Relaxed structures: Cu2ZnGeS4

In Cu2ZnGeS4, one Cu atom in 8 was replaced by Ru, W or Ir. All runs used one cell of 32 atoms, in which the atoms and the lattice relaxed.

Ru substituting for Cu in Cu2ZnGeS4 (I-42m), 1 in 8, spin-polarized, relaxed in r2SCAN:
{"group": "I-4", "cell": {"a": 7.483, "c": 21.382}, "sites": [["Cu", "2a", 0, 0, 0], ["Cu", "2c", 0, 0.5, 0.25], ["Cu", "2d", 0, 0.5, 0.75], ["Cu", "4e", 0, 0, 0.2518], ["Cu", "4f", 0, 0.5, 0.5009], ["Ge", "8g", 0.2462, 0.7506, 0.1261], ["Ru", "2b", 0, 0, 0.5], ["S", "8g", 0.0053, 0.7521, 0.1899], ["S", "8g", 0.0058, 0.2567, 0.4369], ["S", "8g", 0.0086, 0.2491, 0.9382], ["S", "8g", 0.0088, 0.7489, 0.6881], ["Zn", "8g", 0.2467, 0.7497, 0.8741]]}

Ru substituting for Cu in Cu2ZnGeS4 (I-42m), 1 in 8, spin-polarized, relaxed in PBEsol (doubtful):
{"group": "I-4", "cell": {"a": 7.447, "c": 21.196}, "sites": [["Cu", "2a", 0, 0, 0], ["Cu", "2c", 0, 0.5, 0.25], ["Cu", "2d", 0, 0.5, 0.75], ["Cu", "4e", 0, 0, 0.2517], ["Cu", "4f", 0, 0.5, 0.0005], ["Ge", "8g", 0.2458, 0.7495, 0.1262], ["Ru", "2b", 0, 0, 0.5], ["S", "8g", 0.0005, 0.2514, 0.4396], ["S", "8g", 0.0008, 0.7517, 0.1907], ["S", "8g", 0.0062, 0.7491, 0.6891], ["S", "8g", 0.0076, 0.2495, 0.9396], ["Zn", "8g", 0.2441, 0.7486, 0.8743]]}

Ru substituting for Cu in Cu2ZnGeS4 (I-42m), 1 in 8, spin-polarized, relaxed in r2SCAN+D3(BJ)-ATM:
{"group": "I-4", "cell": {"a": 7.456, "c": 21.285}, "sites": [["Cu", "2a", 0, 0, 0], ["Cu", "2c", 0, 0.5, 0.25], ["Cu", "2d", 0, 0.5, 0.75], ["Cu", "4e", 0, 0, 0.2519], ["Cu", "4f", 0, 0.5, 0.501], ["Ge", "8g", 0.2461, 0.7509, 0.1261], ["Ru", "2b", 0, 0, 0.5], ["S", "8g", 0.0051, 0.752, 0.19], ["S", "8g", 0.0059, 0.2571, 0.4369], ["S", "8g", 0.0082, 0.2491, 0.9382], ["S", "8g", 0.0087, 0.7489, 0.6882], ["Zn", "8g", 0.2469, 0.7496, 0.8741]]}

W substituting for Cu in Cu2ZnGeS4 (I-42m), 1 in 8, relaxed in r2SCAN:
{"group": "I-4", "cell": {"a": 7.539, "c": 21.465}, "sites": [["Cu", "2a", 0, 0, 0], ["Cu", "2c", 0, 0.5, 0.25], ["Cu", "2d", 0, 0.5, 0.75], ["Cu", "4e", 0, 0, 0.2522], ["Cu", "4f", 0, 0.5, 0.5026], ["Ge", "8g", 0.2427, 0.7504, 0.1277], ["S", "8g", 0.0041, 0.2482, 0.1907], ["S", "8g", 0.0065, 0.7485, 0.6888], ["S", "8g", 0.0067, 0.748, 0.4411], ["S", "8g", 0.0088, 0.2478, 0.9384], ["W", "2b", 0, 0, 0.5], ["Zn", "8g", 0.2365, 0.7461, 0.873]]}

W substituting for Cu in Cu2ZnGeS4 (I-42m), 1 in 8, relaxed in PBEsol:
{"group": "I-4", "cell": {"a": 7.505, "c": 21.269}, "sites": [["Cu", "2a", 0, 0, 0], ["Cu", "2c", 0, 0.5, 0.25], ["Cu", "2d", 0, 0.5, 0.75], ["Cu", "4e", 0, 0, 0.2524], ["Cu", "4f", 0, 0.5, 0.5027], ["Ge", "8g", 0.2417, 0.75, 0.1277], ["S", "8g", 0.0051, 0.7484, 0.6897], ["S", "8g", 0.0069, 0.2479, 0.1919], ["S", "8g", 0.0074, 0.2477, 0.9395], ["S", "8g", 0.009, 0.7474, 0.4417], ["W", "2b", 0, 0, 0.5], ["Zn", "8g", 0.2354, 0.7455, 0.8729]]}

W substituting for Cu in Cu2ZnGeS4 (I-42m), 1 in 8, relaxed in r2SCAN+D3(BJ)-ATM:
{"group": "I-4", "cell": {"a": 7.508, "c": 21.358}, "sites": [["Cu", "2a", 0, 0, 0], ["Cu", "2c", 0, 0.5, 0.25], ["Cu", "2d", 0, 0.5, 0.75], ["Cu", "4e", 0, 0, 0.2522], ["Cu", "4f", 0, 0.5, 0.5023], ["Ge", "8g", 0.2426, 0.7503, 0.1276], ["S", "8g", 0.0041, 0.2482, 0.1908], ["S", "8g", 0.0063, 0.7473, 0.4409], ["S", "8g", 0.0065, 0.7486, 0.6888], ["S", "8g", 0.0089, 0.2479, 0.9385], ["W", "2b", 0, 0, 0.5], ["Zn", "8g", 0.2368, 0.7461, 0.8732]]}

Ir substituting for Cu in Cu2ZnGeS4 (I-42m), 1 in 8, spin-polarized, relaxed in r2SCAN:
{"group": "I-4", "cell": {"a": 7.493, "c": 21.273}, "sites": [["Cu", "2a", 0, 0, 0], ["Cu", "2c", 0, 0.5, 0.25], ["Cu", "2d", 0, 0.5, 0.75], ["Cu", "4e", 0, 0, 0.2518], ["Cu", "4f", 0, 0.5, 0.0006], ["Ge", "8g", 0.2454, 0.7492, 0.1254], ["Ir", "2b", 0, 0, 0.5], ["S", "8g", 0.003, 0.2522, 0.4392], ["S", "8g", 0.0039, 0.7519, 0.1896], ["S", "8g", 0.0091, 0.2493, 0.9387], ["S", "8g", 0.0094, 0.7492, 0.6878], ["Zn", "8g", 0.2457, 0.7487, 0.8745]]}

Ir substituting for Cu in Cu2ZnGeS4 (I-42m), 1 in 8, spin-polarized, relaxed in PBEsol:
{"group": "I-4", "cell": {"a": 7.433, "c": 21.22}, "sites": [["Cu", "2a", 0, 0, 0], ["Cu", "2c", 0, 0.5, 0.25], ["Cu", "2d", 0, 0.5, 0.75], ["Cu", "4e", 0, 0, 0.2526], ["Cu", "4f", 0, 0.5, 0.001], ["Ge", "8g", 0.2453, 0.748, 0.126], ["Ir", "2b", 0, 0, 0.5], ["S", "8g", 0.0002, 0.7488, 0.4394], ["S", "8g", 0.0019, 0.7528, 0.191], ["S", "8g", 0.0068, 0.7485, 0.6885], ["S", "8g", 0.0089, 0.2495, 0.9395], ["Zn", "8g", 0.2438, 0.75, 0.8743]]}

Ir substituting for Cu in Cu2ZnGeS4 (I-42m), 1 in 8, spin-polarized, relaxed in r2SCAN+D3(BJ)-ATM (doubtful):
{"group": "I-4", "cell": {"a": 7.422, "c": 21.411}, "sites": [["Cu", "2a", 0, 0, 0], ["Cu", "2c", 0, 0.5, 0.25], ["Cu", "2d", 0, 0.5, 0.75], ["Cu", "4e", 0, 0, 0.2516], ["Cu", "4f", 0, 0.5, 0.002], ["Ge", "8g", 0.2477, 0.7498, 0.1263], ["Ir", "2b", 0, 0, 0.5], ["S", "8g", 0.0037, 0.2513, 0.4365], ["S", "8g", 0.0053, 0.752, 0.1897], ["S", "8g", 0.0078, 0.7489, 0.6883], ["S", "8g", 0.0097, 0.2506, 0.9387], ["Zn", "8g", 0.2443, 0.7497, 0.874]]}
